Computed properties of Ta2Nb4As3N3 (Cm)

Ta2Nb4As3N3 was modelled from Ta2Nb4As3P3 (Cm; itself made from NbP by substitution) by replacing P by N.

How was it computed?
Structure relaxed by r2SCAN in the program VASP. Also run on that structure: SOGGA (VASP). Relaxed separately: PBEsol (VASP) and the machine-learned potential PET-OMAD-S.

Computing times, on virtual CPUs of a shared Intel Xeon server
Method | k-points | One run
r2SCAN (VASP) | 10×10×3 | 3.1 min on 8 CPUs
PBEsol (VASP) | 10×10×3 | 3.4 min on 4 CPUs
SOGGA (VASP) | 10×10×3 | 13 min on 1 CPU
PET-OMAD-S | n/a | under 1 s on 1 CPU
One run is the wall time to compute the 12-atom cell from scratch, at fixed geometry with those k-points, plus any analysis of its bands, orbitals and charges, which differs between methods.

SOGGA is a GGA for solids, which keeps the gradient expansion to second order. The density of states is a broadened average over interpolated bands, and can be 20% or more from the value at the Fermi level itself.

Where are the atoms?
The crystal is monoclinic, Cm (No. 8), with a = 11.790 Å, b = 3.228 Å, c = 9.234 Å, β = 105.1°. Its sites are N 2a (0.0834, 0, 0.029), 2a (0.0824, 0, 0.357), 2a (0.0834, 0, 0.697); As 2a (0.8378, 0, 0.112), 2a (0.8376, 0, 0.447), 2a (0.8346, 0, 0.778); Nb 2a (0.2331, 0, 0.245), 2a (0.5151, 0, 0.505), 2a (0.2300, 0, 0.576), 2a (0.5129, 0, 0.838); Ta 2a (0.5170, 0, 0.172), 2a (0.2284, 0, 0.910).

What is known of its stability?
At 0 K, PET-OMAD-S finds no imaginary vibration at the zone centre.

What does the calculation predict?
Formation energy (eV/atom): r2SCAN gives −0.718, PBEsol gives −0.708, PET-OMAD-S gives −0.718
Volume per atom (Å³): r2SCAN gives 14.14, PBEsol gives 13.85, PET-OMAD-S gives 13.90
Bulk modulus (GPa): PET-OMAD-S gives 228
Density of states within 0.4 eV of E_F (states/eV per atom): r2SCAN gives 0.22, PBEsol gives 0.28, SOGGA gives 0.27

It has no band gap in r2SCAN, and the states at the Fermi level are mainly Nb d and Ta d.